Relaxed structures: ThGe2

Films of ThGe2 with (100) faces were cut to different thicknesses. Each has the bulk's composition, and bare surfaces. The in-plane lattice was held at the bulk's, and all atoms relaxed.

ThGe2 (Cmmm), relaxed in r2SCAN:
{"group": "Cmmm", "cell": {"a": 4.012, "b": 16.93, "c": 4.152}, "sites": [["Ge", "2b", 0, 0.5, 0], ["Ge", "2d", 0, 0, 0.5], ["Ge", "4j", 0, 0.2964, 0.5], ["Th", "4i", 0, 0.1368, 0]]}

ThGe2 (Cmmm), relaxed in PBEsol:
{"group": "Cmmm", "cell": {"a": 4.008, "b": 16.482, "c": 4.125}, "sites": [["Ge", "2b", 0, 0.5, 0], ["Ge", "2d", 0, 0, 0.5], ["Ge", "4j", 0, 0.2986, 0.5], ["Th", "4i", 0, 0.1389, 0]]}

The (100) surface of ThGe2 (Cmmm), 4.0 Å film, relaxed in r2SCAN:
12
Lattice="16.931 0 0 0 4.152 0 0 0 15.0042" pbc="T T F"
Ge 0 0 5.274
Ge 4.342 2.076 6.268
Ge 12.589 2.076 6.268
Ge 0 2.076 6.918
Th 2.325 0 7.194
Th 14.606 0 7.194
Th 6.141 0 7.811
Th 10.79 0 7.811
Ge 8.465 2.076 8.086
Ge 4.123 2.076 8.736
Ge 12.808 2.076 8.736
Ge 8.465 0 9.73

The (100) surface of ThGe2 (Cmmm), 4.0 Å film, relaxed in PBEsol:
12
Lattice="16.4822 0 0 0 4.1246 0 0 0 15.0042" pbc="T T F"
Ge 0 0 5.145
Ge 4.296 2.062 6.269
Ge 12.186 2.062 6.269
Ge 0 2.062 6.775
Th 2.268 0 7.126
Th 14.214 0 7.126
Th 5.973 0 7.879
Th 10.509 0 7.879
Ge 8.241 2.062 8.229
Ge 3.945 2.062 8.735
Ge 12.537 2.062 8.735
Ge 8.241 0 9.86

The (100) surface of ThGe2 (Cmmm), 6.0 Å film, relaxed in r2SCAN:
18
Lattice="16.931 0 0 0 4.152 0 0 0 17.0084" pbc="T T F"
Ge 3.904 2.076 6.437
Ge 8.465 2.076 6.409
Ge 13.027 2.076 6.437
Th 6.228 0 6.504
Th 10.703 0 6.504
Ge 0 0 7.029
Th 2.754 0 8.504
Ge 8.465 0 8.504
Th 14.177 0 8.504
Ge 0 2.076 8.504
Ge 5.281 2.076 8.504
Ge 11.65 2.076 8.504
Ge 0 0 9.979
Th 6.228 0 10.505
Th 10.703 0 10.505
Ge 3.904 2.076 10.571
Ge 8.465 2.076 10.599
Ge 13.027 2.076 10.571

The (100) surface of ThGe2 (Cmmm), 6.0 Å film, relaxed in PBEsol:
18
Lattice="16.4822 0 0 0 4.1246 0 0 0 17.0084" pbc="T T F"
Ge 3.761 2.062 6.448
Ge 12.721 2.062 6.448
Th 6.039 0 6.499
Th 10.443 0 6.499
Ge 8.241 2.062 6.499
Ge 0 0 7.015
Th 2.701 0 8.504
Ge 8.241 0 8.504
Th 13.781 0 8.504
Ge 0 2.062 8.504
Ge 5.201 2.062 8.504
Ge 11.281 2.062 8.504
Ge 0 0 9.994
Th 6.039 0 10.51
Th 10.443 0 10.51
Ge 8.241 2.062 10.509
Ge 3.761 2.062 10.56
Ge 12.721 2.062 10.56

The (100) surface of ThGe2 (Cmmm), 8.0 Å film, relaxed in r2SCAN:
24
Lattice="16.931 0 0 0 4.152 0 0 0 19.0126" pbc="T T F"
Ge 0 0 6.342
Ge 3.942 2.076 6.465
Ge 12.989 2.076 6.465
Th 6.176 0 6.717
Th 10.755 0 6.717
Ge 8.465 2.076 6.831
Ge 0 2.076 7.923
Th 2.407 0 8.218
Th 14.524 0 8.218
Ge 8.465 0 8.65
Ge 5.145 2.076 8.672
Ge 11.786 2.076 8.672
Ge 3.321 2.076 10.341
Ge 13.61 2.076 10.341
Ge 0 0 10.363
Th 6.058 0 10.794
Th 10.873 0 10.794
Ge 8.465 2.076 11.09
Ge 0 2.076 12.182
Th 2.29 0 12.296
Th 14.641 0 12.296
Ge 4.523 2.076 12.547
Ge 12.408 2.076 12.547
Ge 8.465 0 12.67

The (100) surface of ThGe2 (Cmmm), 8.0 Å film, relaxed in PBEsol:
24
Lattice="16.4822 0 0 0 4.1246 0 0 0 19.0126" pbc="T T F"
Ge 0 0 6.375
Ge 3.78 2.062 6.459
Ge 12.702 2.062 6.459
Th 5.991 0 6.678
Th 10.491 0 6.678
Ge 8.241 2.062 6.82
Ge 0 2.062 8.087
Th 2.346 0 8.28
Th 14.136 0 8.28
Ge 5.034 2.062 8.649
Ge 11.449 2.062 8.649
Ge 8.241 0 8.66
Ge 0 0 10.353
Ge 3.207 2.062 10.363
Ge 13.275 2.062 10.363
Th 5.895 0 10.733
Th 10.587 0 10.733
Ge 8.241 2.062 10.926
Ge 0 2.062 12.193
Th 2.25 0 12.335
Th 14.233 0 12.335
Ge 8.241 0 12.638
Ge 4.461 2.062 12.553
Ge 12.021 2.062 12.553
